Relaxed structures: FeCl2

Sheets with different numbers of (0001) layers were taken from layered FeCl2, stacked as in the bulk. Each sheet stands free in vacuum, and its atoms and in-plane lattice relaxed.

A sheet of FeCl2 (R-3m), 4 layers, spin-polarized, relaxed in rev-vdW-DF2 (VASP):
12
Lattice="3.467 0 0 -1.7335 3.0025 0 0 0 33.3586" pbc="T T F"
Cl 0 2.002 6.42
Fe 0 0 7.832
Cl 1.733 1.001 9.244
Cl 0 0 12.32
Fe 1.733 1.001 13.732
Cl 0 2.002 15.143
Cl 1.733 1.001 18.215
Fe 0 2.002 19.627
Cl 0 0 21.038
Cl 0 2.002 24.115
Fe 0 0 25.526
Cl 1.733 1.001 26.939
